Relaxed structures: PbCd6HgSe8

Biaxial strain was applied to PbCd6HgSe8 in the (001) plane. Positive strain is tensile. Indices refer to the conventional cell of the ordered crystal (Pm). The atoms and the rest of the lattice relaxed, so that the only stress is the imposed one.

PbCd6HgSe8 (Pm), relaxed in PBEsol (VASP):
{"group": "Pm", "cell": {"a": 7.519, "b": 4.341, "c": 14.447, "beta": 90.26}, "sites": [["Cd", "1a", 0.3312, 0, 0.9981], ["Cd", "1a", 0.6615, 0, 0.7524], ["Cd", "1b", 0.1611, 0.5, 0.2489], ["Cd", "1b", 0.1728, 0.5, 0.7497], ["Cd", "1b", 0.8327, 0.5, 0.5157], ["Cd", "1b", 0.8423, 0.5, 0.9854], ["Hg", "1a", 0.3265, 0, 0.5007], ["Pb", "1a", 0.671, 0, 0.244], ["Se", "1a", 0.315, 0, 0.3167], ["Se", "1a", 0.3305, 0, 0.8138], ["Se", "1a", 0.6596, 0, 0.5676], ["Se", "1a", 0.6735, 0, 0.0375], ["Se", "1b", 0.1663, 0.5, 0.0636], ["Se", "1b", 0.1688, 0.5, 0.5671], ["Se", "1b", 0.8374, 0.5, 0.803], ["Se", "1b", 0.8498, 0.5, 0.3322]]}

PbCd6HgSe8 (Pm), +0.5% biaxial strain in the (001) plane, relaxed in PBEsol (VASP):
{"group": "Pm", "cell": {"a": 7.557, "b": 4.363, "c": 14.373, "beta": 90.32}, "sites": [["Cd", "1a", 0.3319, 0, 0.9984], ["Cd", "1a", 0.6619, 0, 0.7527], ["Cd", "1b", 0.1612, 0.5, 0.2493], ["Cd", "1b", 0.1725, 0.5, 0.7505], ["Cd", "1b", 0.8326, 0.5, 0.5156], ["Cd", "1b", 0.8427, 0.5, 0.9863], ["Hg", "1a", 0.3264, 0, 0.5016], ["Pb", "1a", 0.6696, 0, 0.2446], ["Se", "1a", 0.3135, 0, 0.3165], ["Se", "1a", 0.331, 0, 0.8132], ["Se", "1a", 0.66, 0, 0.5669], ["Se", "1a", 0.6739, 0, 0.0374], ["Se", "1b", 0.1672, 0.5, 0.0629], ["Se", "1b", 0.1684, 0.5, 0.5668], ["Se", "1b", 0.8373, 0.5, 0.8027], ["Se", "1b", 0.85, 0.5, 0.3312]]}

PbCd6HgSe8 (Pm), +1% biaxial strain in the (001) plane, relaxed in PBEsol (VASP):
{"group": "Pm", "cell": {"a": 7.595, "b": 4.384, "c": 14.298, "beta": 90.37}, "sites": [["Cd", "1a", 0.3325, 0, 0.9986], ["Cd", "1a", 0.6623, 0, 0.753], ["Cd", "1b", 0.1611, 0.5, 0.2497], ["Cd", "1b", 0.1721, 0.5, 0.7511], ["Cd", "1b", 0.8327, 0.5, 0.5155], ["Cd", "1b", 0.8431, 0.5, 0.9873], ["Hg", "1a", 0.3265, 0, 0.5024], ["Pb", "1a", 0.6682, 0, 0.2453], ["Se", "1a", 0.3119, 0, 0.3162], ["Se", "1a", 0.3314, 0, 0.8125], ["Se", "1a", 0.6606, 0, 0.5662], ["Se", "1a", 0.6742, 0, 0.0373], ["Se", "1b", 0.1681, 0.5, 0.5664], ["Se", "1b", 0.1681, 0.5, 0.0623], ["Se", "1b", 0.8372, 0.5, 0.8026], ["Se", "1b", 0.85, 0.5, 0.3301]]}

PbCd6HgSe8 (Pm), +1.5% biaxial strain in the (001) plane, relaxed in PBEsol (VASP):
{"group": "Pm", "cell": {"a": 7.632, "b": 4.406, "c": 14.217, "beta": 90.51}, "sites": [["Cd", "1a", 0.3349, 0, 0.999], ["Cd", "1a", 0.6629, 0, 0.7533], ["Cd", "1b", 0.1603, 0.5, 0.2499], ["Cd", "1b", 0.1717, 0.5, 0.752], ["Cd", "1b", 0.8323, 0.5, 0.5152], ["Cd", "1b", 0.8449, 0.5, 0.9883], ["Hg", "1a", 0.3256, 0, 0.5033], ["Pb", "1a", 0.6653, 0, 0.2462], ["Se", "1a", 0.3087, 0, 0.316], ["Se", "1a", 0.3321, 0, 0.8118], ["Se", "1a", 0.6606, 0, 0.5653], ["Se", "1a", 0.6764, 0, 0.0376], ["Se", "1b", 0.1673, 0.5, 0.5662], ["Se", "1b", 0.1706, 0.5, 0.0615], ["Se", "1b", 0.8372, 0.5, 0.8024], ["Se", "1b", 0.8493, 0.5, 0.3287]]}

PbCd6HgSe8 (Pm), +1.5% biaxial strain in the (001) plane, other dimensions held, relaxed in PBEsol (VASP):
{"group": "Pm", "cell": {"a": 7.632, "b": 4.406, "c": 14.447, "beta": 90.26}, "sites": [["Cd", "1a", 0.3329, 0, 0.9978], ["Cd", "1a", 0.6631, 0, 0.7522], ["Cd", "1b", 0.162, 0.5, 0.2493], ["Cd", "1b", 0.1716, 0.5, 0.751], ["Cd", "1b", 0.8331, 0.5, 0.5145], ["Cd", "1b", 0.8421, 0.5, 0.9873], ["Hg", "1a", 0.3263, 0, 0.5027], ["Pb", "1a", 0.6679, 0, 0.2458], ["Se", "1a", 0.3116, 0, 0.3169], ["Se", "1a", 0.3317, 0, 0.8123], ["Se", "1a", 0.661, 0, 0.5661], ["Se", "1a", 0.6739, 0, 0.0383], ["Se", "1b", 0.1677, 0.5, 0.5669], ["Se", "1b", 0.168, 0.5, 0.0622], ["Se", "1b", 0.8368, 0.5, 0.8034], ["Se", "1b", 0.8503, 0.5, 0.3298]]}
